Relaxed structures: MnFe2Al3

In MnFe2Al3, every Fe atom was replaced by Co, Ni or Ru. Each began in the structure of MnFe2Al3, and the atoms and the lattice relaxed within its symmetry.

MnFe2Al3 (P4/mmm), spin-polarized, relaxed in WC (GPAW):
{"group": "P4/mmm", "cell": {"a": 2.86, "c": 8.783}, "sites": [["Al", "1d", 0.5, 0.5, 0.5], ["Al", "2h", 0.5, 0.5, 0.1799], ["Fe", "2g", 0, 0, 0.3371], ["Mn", "1a", 0, 0, 0]]}

MnFe2Al3 (P4/mmm), spin-polarized, relaxed in r2SCAN (our DFT code) (doubtful):
{"group": "P4/mmm", "cell": {"a": 3.067, "c": 8.357}, "sites": [["Al", "1d", 0.5, 0.5, 0.5], ["Al", "2h", 0.5, 0.5, 0.1789], ["Fe", "2g", 0, 0, 0.3401], ["Mn", "1a", 0, 0, 0]]}

MnFe2Al3 (P4/mmm), spin-polarized, relaxed in HSE06 (our DFT code) (doubtful):
{"group": "P4/mmm", "cell": {"a": 3.118, "c": 8.589}, "sites": [["Al", "1d", 0.5, 0.5, 0.5], ["Al", "2h", 0.5, 0.5, 0.1792], ["Fe", "2g", 0, 0, 0.3387], ["Mn", "1a", 0, 0, 0]]}

MnCo2Al3 (P4/mmm), spin-polarized, relaxed in r2SCAN (our DFT code) (doubtful):
{"group": "P4/mmm", "cell": {"a": 2.793, "c": 9.214}, "sites": [["Al", "1d", 0.5, 0.5, 0.5], ["Al", "2h", 0.5, 0.5, 0.187], ["Co", "2g", 0, 0, 0.3436], ["Mn", "1a", 0, 0, 0]]}

MnNi2Al3 (P4/mmm), spin-polarized, not the ground state, relaxed in r2SCAN (our DFT code) (doubtful):
{"group": "P4/mmm", "cell": {"a": 2.832, "c": 9.299}, "sites": [["Al", "1d", 0.5, 0.5, 0.5], ["Al", "2h", 0.5, 0.5, 0.1868], ["Mn", "1a", 0, 0, 0], ["Ni", "2g", 0, 0, 0.3445]]}

MnNi2Al3 (P4/mmm), spin-polarized, not the ground state, relaxed in HSE06 (our DFT code) (doubtful):
{"group": "P4/mmm", "cell": {"a": 2.885, "c": 9.262}, "sites": [["Al", "1d", 0.5, 0.5, 0.5], ["Al", "2h", 0.5, 0.5, 0.1947], ["Mn", "1a", 0, 0, 0], ["Ni", "2g", 0, 0, 0.3469]]}

MnRu2Al3 (P4/mmm), spin-polarized, relaxed in WC (GPAW):
{"group": "P4/mmm", "cell": {"a": 2.996, "c": 8.836}, "sites": [["Al", "1d", 0.5, 0.5, 0.5], ["Al", "2h", 0.5, 0.5, 0.1721], ["Mn", "1a", 0, 0, 0], ["Ru", "2g", 0, 0, 0.328]]}

MnRu2Al3 (P4/mmm), spin-polarized, relaxed in r2SCAN (our DFT code) (doubtful):
{"group": "P4/mmm", "cell": {"a": 3.06, "c": 8.687}, "sites": [["Al", "1d", 0.5, 0.5, 0.5], ["Al", "2h", 0.5, 0.5, 0.1792], ["Mn", "1a", 0, 0, 0], ["Ru", "2g", 0, 0, 0.3253]]}

MnRu2Al3 (P4/mmm), spin-polarized, relaxed in HSE06 (our DFT code) (doubtful):
{"group": "P4/mmm", "cell": {"a": 3.069, "c": 8.794}, "sites": [["Al", "1d", 0.5, 0.5, 0.5], ["Al", "2h", 0.5, 0.5, 0.1885], ["Mn", "1a", 0, 0, 0], ["Ru", "2g", 0, 0, 0.3274]]}

MnRu2Al3 (P4/mmm), held on the lattice of MnFe2Al3, spin-polarized, relaxed in PBEsol (VASP) (doubtful):
{"group": "P4/mmm", "cell": {"a": 2.85, "c": 8.756}, "sites": [["Al", "1d", 0.5, 0.5, 0.5], ["Al", "2h", 0.5, 0.5, 0.1657], ["Mn", "1a", 0, 0, 0], ["Ru", "2g", 0, 0, 0.3291]]}

MnRu2Al3 (P4/mmm), held on the lattice of MnFe2Al3, spin-polarized, relaxed in r2SCAN (our DFT code) (doubtful):
{"group": "P4/mmm", "cell": {"a": 2.919, "c": 8.583}, "sites": [["Al", "1d", 0.5, 0.5, 0.5], ["Al", "2h", 0.5, 0.5, 0.1731], ["Mn", "1a", 0, 0, 0], ["Ru", "2g", 0, 0, 0.3266]]}

MnRu2Al3 (P4/mmm), held on the lattice of MnFe2Al3, spin-polarized, relaxed in HSE06 (our DFT code) (doubtful):
{"group": "P4/mmm", "cell": {"a": 2.912, "c": 9.054}, "sites": [["Al", "1d", 0.5, 0.5, 0.5], ["Al", "2h", 0.5, 0.5, 0.1861], ["Mn", "1a", 0, 0, 0], ["Ru", "2g", 0, 0, 0.3307]]}
